Magnetic moments of Na2VO3F (Pnma)

The starting structure is that of K2PO3F (Pnma), with P replaced by V, and K replaced by Na.

VASP relaxed the atoms and the lattice in PBE+U, with PBE PAW potentials (O, F, Na_pv, V_pv), a 520 eV cutoff, Gaussian smearing of 0.05 eV, U = 3.25 eV on V d and 3×4×3 k-points along the computed cell's own vectors. r2SCAN was run once at that geometry, with no U, from the same starting spins. The spins are collinear and spin–orbit coupling is left out, so no moment has an orbital part. An atom's moment is the part within a sphere round it, so the atoms' moments needn't add up to the cell's.

Computing times, on virtual CPUs of a shared Intel Xeon server
Method | k-points | Work | Runs | Total CPU time
PBE+U (VASP) | 3×4×3 | 1 cell of 28 atoms, relaxed | 4 | 3.6 h
r2SCAN (VASP) | 3×4×3 | 1 cell of 28 atoms, fixed geometry | 1 | 2.1 h
A total includes any relaxation, mostly from another method's geometry, and further runs for band edges, spin states, other properties or references, whose cells and meshes can differ.

The PBE+U formation energy is against the pure elements, each relaxed by the same method but with no U on V. It includes the fitted corrections of Wang et al. (2021) that the Materials Project uses: −0.687 eV for each O, −0.462 eV for each F and −1.700 eV for each V. In a test on known compounds, such values lay typically 0.05 eV per atom from measured enthalpies, and over 0.18 in one case of ten. It doesn't show whether the crystal is stable against other compounds.

The crystal is orthorhombic (Pnma). Its 28-atom cell in extended XYZ format, in Å:
28
Lattice="7.2212 0 0 0 6.0296 0 0 0 9.5429" pbc="T T T"
O 0.668 4.522 0.093
O 6.553 1.507 9.45
O 2.943 1.507 4.864
O 4.279 4.522 4.679
O 1.844 5.904 7.511
O 5.378 2.889 2.032
O 5.454 3.14 6.804
O 1.767 0.126 2.739
O 5.378 0.126 2.032
O 1.844 3.14 7.511
O 1.767 2.889 2.739
O 5.454 5.904 6.804
F 7.143 4.522 4.837
F 0.079 1.507 4.706
F 3.689 1.507 0.066
F 3.532 4.522 9.477
Na 3.626 1.507 7.15
Na 3.595 4.522 2.393
Na 0.016 1.507 7.165
Na 7.205 4.522 2.378
Na 5.101 1.507 4.104
Na 2.121 4.522 5.439
Na 1.49 1.507 0.668
Na 5.731 4.522 8.875
V 5.289 1.507 1.033
V 1.933 4.522 8.51
V 1.678 1.507 3.738
V 5.543 4.522 5.804

Spin moments in μB, in the same order of atoms:
PBE+U: 0.00 0.00 0.00 0.00 0.00 0.00 0.00 0.00 0.00 0.00 0.00 0.00 0.00 0.00 0.00 0.00 0.00 0.00 0.00 0.00 0.00 0.00 0.00 0.00 0.00 0.00 0.00 0.00
r2SCAN: 0.00 0.00 0.00 0.00 0.00 0.00 0.00 0.00 0.00 0.00 0.00 0.00 0.00 0.00 0.00 0.00 0.00 0.00 0.00 0.00 0.00 0.00 0.00 0.00 0.00 0.00 0.00 0.00

Net spin moment of the 28-atom cell: PBE+U gives 0.00 μB, r2SCAN gives 0.00 μB
Formation energy: PBE+U gives −2.486 eV/atom
Volume: PBE+U gives 14.84 Å³ per atom

In PBE+U the state given has no atom with a moment of 0.1 μB or more, and a gap at the computed k-points. Its spins started with sizes of 3 μB on V. The crystal was first relaxed from a start with parallel spins, and two other patterns of signs were then tried at that geometry. Both ended with much the same moments as the first. An order that wasn't tried may lie lower. The relaxation kept the symmetry of the atoms and their starting spins. Any distortions of under 0.02 Å were then averaged out.